Relaxed structures: TlO3Cl

One point defect at a time was put into TlO3Cl: Cl vacancy; Tl vacancy; Cl-on-Tl antisite. The perfect cell has 35 atoms. Its lattice was held, and the atoms relaxed.

TlO3Cl (R3m), relaxed in r2SCAN (VASP):
{"group": "R3m", "cell": {"a": 6.037, "c": 8.03}, "sites": [["Cl", "3a", 0, 0, 0.4891], ["O", "9b", 0.0689, 0.5344, 0.0845], ["Tl", "3a", 0, 0, 0.0141]]}

A neutral Cl vacancy in TlO3Cl (R3m), 35-atom cell, spin-polarized, relaxed in r2SCAN (VASP) (doubtful: the cell's symmetry or starting geometry may have kept it from a lower structure):
{"group": "R3", "cell": {"a": 15.971, "c": 8.03}, "sites": [["Cl", "9b", 0.0482, 0.2436, 0.1722], ["Cl", "9b", 0.1406, 0.7145, 0.5102], ["O", "9b", 0.0039, 0.6034, 0.236], ["O", "9b", 0.0116, 0.4876, 0.907], ["O", "9b", 0.0294, 0.1521, 0.2559], ["O", "9b", 0.0461, 0.8322, 0.9205], ["O", "9b", 0.0644, 0.051, 0.6236], ["O", "9b", 0.0686, 0.3743, 0.9007], ["O", "9b", 0.2092, 0.4422, 0.5868], ["Tl", "3a", 0, 0, 0.9712], ["Tl", "9b", 0.0455, 0.2291, 0.6489], ["Tl", "9b", 0.1501, 0.7123, 0.9787]]}

A neutral Cl vacancy in TlO3Cl (R3m), 35-atom cell, spin-polarized, relaxed in PBEsol (VASP) (doubtful: the cell's symmetry or starting geometry may have kept it from a lower structure):
{"group": "R3", "cell": {"a": 15.764, "c": 8.203}, "sites": [["Cl", "9b", 0.0491, 0.2465, 0.1704], ["Cl", "9b", 0.1394, 0.7155, 0.5109], ["O", "9b", 0.0062, 0.4855, 0.9008], ["O", "9b", 0.0086, 0.6072, 0.2315], ["O", "9b", 0.0301, 0.1546, 0.2573], ["O", "9b", 0.0466, 0.8308, 0.9217], ["O", "9b", 0.0639, 0.3696, 0.896], ["O", "9b", 0.0659, 0.0496, 0.6342], ["O", "9b", 0.2063, 0.4388, 0.5886], ["Tl", "3a", 0, 0, 0.9649], ["Tl", "9b", 0.0446, 0.2276, 0.6552], ["Tl", "9b", 0.1499, 0.7124, 0.9762]]}

A neutral Tl vacancy in TlO3Cl (R3m), 35-atom cell, spin-polarized, relaxed in r2SCAN (VASP):
{"group": "R3", "cell": {"a": 15.971, "c": 8.03}, "sites": [["Cl", "3a", 0, 0, 0.5025], ["Cl", "9b", 0.0516, 0.2495, 0.1836], ["Cl", "9b", 0.1394, 0.7178, 0.5132], ["O", "9b", 0.0116, 0.6057, 0.2239], ["O", "9b", 0.039, 0.1694, 0.2955], ["O", "9b", 0.041, 0.8235, 0.9313], ["O", "9b", 0.0582, 0.3692, 0.9027], ["O", "9b", 0.0956, 0.0745, 0.5705], ["O", "9b", 0.1484, 0.3345, 0.2243], ["O", "9b", 0.204, 0.4342, 0.5889], ["Tl", "9b", 0.0465, 0.2294, 0.6697], ["Tl", "9b", 0.1496, 0.7132, 0.9666]]}

A neutral Tl vacancy in TlO3Cl (R3m), 35-atom cell, spin-polarized, relaxed in PBEsol (VASP):
{"group": "R3", "cell": {"a": 15.764, "c": 8.203}, "sites": [["Cl", "3a", 0, 0, 0.5011], ["Cl", "9b", 0.0513, 0.2512, 0.1846], ["Cl", "9b", 0.139, 0.7185, 0.5134], ["O", "9b", 0.015, 0.608, 0.2221], ["O", "9b", 0.0389, 0.1714, 0.2988], ["O", "9b", 0.0415, 0.8235, 0.932], ["O", "9b", 0.0551, 0.3645, 0.9009], ["O", "9b", 0.0974, 0.0761, 0.5681], ["O", "9b", 0.1502, 0.3385, 0.2212], ["O", "9b", 0.201, 0.4323, 0.5873], ["Tl", "9b", 0.0472, 0.2292, 0.6732], ["Tl", "9b", 0.1491, 0.713, 0.9691]]}

A neutral Cl-on-Tl antisite in TlO3Cl (R3m), 35-atom cell, spin-polarized, relaxed in r2SCAN (VASP):
{"group": "R3", "cell": {"a": 15.971, "c": 8.03}, "sites": [["Cl", "3a", 0, 0, 0.4962], ["Cl", "3a", 0, 0, 0.8954], ["Cl", "9b", 0.0548, 0.2515, 0.1801], ["Cl", "9b", 0.1297, 0.7222, 0.5211], ["O", "9b", 0.027, 0.6167, 0.2136], ["O", "9b", 0.0371, 0.8048, 0.9426], ["O", "9b", 0.0417, 0.1665, 0.28], ["O", "9b", 0.0578, 0.3732, 0.9121], ["O", "9b", 0.0951, 0.0746, 0.5636], ["O", "9b", 0.1522, 0.3338, 0.2249], ["O", "9b", 0.2004, 0.4166, 0.6093], ["Tl", "9b", 0.041, 0.2229, 0.6968], ["Tl", "9b", 0.1574, 0.7154, 0.9599]]}

A neutral Cl-on-Tl antisite in TlO3Cl (R3m), 35-atom cell, spin-polarized, relaxed in PBEsol (VASP):
{"group": "R3", "cell": {"a": 15.764, "c": 8.203}, "sites": [["Cl", "3a", 0, 0, 0.4827], ["Cl", "3a", 0, 0, 0.8625], ["Cl", "9b", 0.0551, 0.2558, 0.1813], ["Cl", "9b", 0.129, 0.7243, 0.5255], ["O", "9b", 0.0315, 0.6197, 0.2148], ["O", "9b", 0.0363, 0.8032, 0.9478], ["O", "9b", 0.0431, 0.1696, 0.2787], ["O", "9b", 0.0541, 0.3678, 0.913], ["O", "9b", 0.0974, 0.0757, 0.5472], ["O", "9b", 0.1541, 0.3405, 0.2246], ["O", "9b", 0.1962, 0.4123, 0.6139], ["Tl", "9b", 0.0397, 0.2169, 0.7137], ["Tl", "9b", 0.1567, 0.7161, 0.9591]]}
